Relaxed structures: HgSe

Superlattices of HgSe and HgS were built with (001) interfaces. Each has n planes of Se and then n of S, and n was varied. Each stands free: its atoms and lattice relaxed, so the two kinds of layer share one in-plane lattice. The two pure crystals are given unstrained, in the same structure.

HgSe (F-43m), relaxed in PBEsol (VASP):
{"group": "F-43m", "cell": {"a": 6.146}, "sites": [["Hg", "4a", 0, 0, 0], ["Se", "4c", 0.25, 0.25, 0.25]]}

HgSe (F-43m), relaxed in SG4 (VASP):
{"group": "F-43m", "cell": {"a": 6.145}, "sites": [["Hg", "4a", 0, 0, 0], ["Se", "4c", 0.25, 0.25, 0.25]]}

Hg2SeS (P-4m2), 1 + 1 superlattice, relaxed in PBEsol (VASP):
{"group": "P-4m2", "cell": {"a": 4.253, "c": 6.021}, "sites": [["Hg", "2g", 0, 0.5, 0.2376], ["S", "1a", 0, 0, 0], ["Se", "1c", 0.5, 0.5, 0.5]]}

Hg2SeS (P-4m2), 1 + 1 superlattice, relaxed in SG4 (VASP):
{"group": "P-4m2", "cell": {"a": 4.252, "c": 6.02}, "sites": [["Hg", "2g", 0, 0.5, 0.2374], ["S", "1a", 0, 0, 0], ["Se", "1c", 0.5, 0.5, 0.5]]}

Hg2SeS (P-4m2), 1 + 1 superlattice, relaxed in LDA (GPAW):
{"group": "P-4m2", "cell": {"a": 4.205, "c": 5.953}, "sites": [["Hg", "2g", 0, 0.5, 0.2374], ["S", "1a", 0, 0, 0], ["Se", "1c", 0.5, 0.5, 0.5]]}

Hg2SeS (P-4m2), 1 + 1 superlattice, relaxed in r2SCAN (VASP):
{"group": "P-4m2", "cell": {"a": 4.287, "c": 6.069}, "sites": [["Hg", "2g", 0, 0.5, 0.2379], ["S", "1a", 0, 0, 0], ["Se", "1c", 0.5, 0.5, 0.5]]}

Hg2SeS (P-4m2), 1 + 1 superlattice, relaxed in r2SCAN0 (VASP):
{"group": "P-4m2", "cell": {"a": 4.25, "c": 6.026}, "sites": [["Hg", "2g", 0, 0.5, 0.2386], ["S", "1a", 0, 0, 0], ["Se", "1c", 0.5, 0.5, 0.5]]}

Hg2SeS (P-4m2), 2 + 2 superlattice, relaxed in PBEsol (VASP):
{"group": "P-4m2", "cell": {"a": 4.256, "c": 12.024}, "sites": [["Hg", "1b", 0.5, 0.5, 0], ["Hg", "1c", 0.5, 0.5, 0.5], ["Hg", "2e", 0, 0, 0.237], ["S", "2g", 0, 0.5, 0.1185], ["Se", "2g", 0, 0.5, 0.6314]]}

Hg2SeS (P-4m2), 2 + 2 superlattice, relaxed in r2SCAN (VASP):
{"group": "P-4m2", "cell": {"a": 4.291, "c": 12.121}, "sites": [["Hg", "1b", 0.5, 0.5, 0], ["Hg", "1c", 0.5, 0.5, 0.5], ["Hg", "2e", 0, 0, 0.2372], ["S", "2g", 0, 0.5, 0.1186], ["Se", "2g", 0, 0.5, 0.6313]]}

Hg2SeS (P-4m2), 3 + 3 superlattice, relaxed in PBEsol (VASP):
{"group": "P-4m2", "cell": {"a": 4.259, "c": 18.013}, "sites": [["Hg", "2g", 0, 0.5, 0.2369], ["Hg", "2g", 0, 0.5, 0.5878], ["Hg", "2g", 0, 0.5, 0.9212], ["S", "1b", 0.5, 0.5, 0], ["S", "2e", 0, 0, 0.1579], ["Se", "1d", 0, 0, 0.5], ["Se", "2f", 0.5, 0.5, 0.3247]]}

Hg2SeS (P-4m2), 3 + 3 superlattice, relaxed in r2SCAN (VASP):
{"group": "P-4m2", "cell": {"a": 4.293, "c": 18.156}, "sites": [["Hg", "2g", 0, 0.5, 0.237], ["Hg", "2g", 0, 0.5, 0.5878], ["Hg", "2g", 0, 0.5, 0.9212], ["S", "1b", 0.5, 0.5, 0], ["S", "2e", 0, 0, 0.158], ["Se", "1d", 0, 0, 0.5], ["Se", "2f", 0.5, 0.5, 0.3247]]}

HgS (F-43m), relaxed in PBEsol (VASP):
{"group": "F-43m", "cell": {"a": 5.889}, "sites": [["Hg", "4a", 0, 0, 0], ["S", "4c", 0.25, 0.25, 0.25]]}

HgS (F-43m), relaxed in SG4 (VASP):
{"group": "F-43m", "cell": {"a": 5.887}, "sites": [["Hg", "4a", 0, 0, 0], ["S", "4c", 0.25, 0.25, 0.25]]}

HgS (F-43m), relaxed in r2SCAN0 (VASP):
{"group": "F-43m", "cell": {"a": 5.89}, "sites": [["Hg", "4a", 0, 0, 0], ["S", "4c", 0.25, 0.25, 0.25]]}
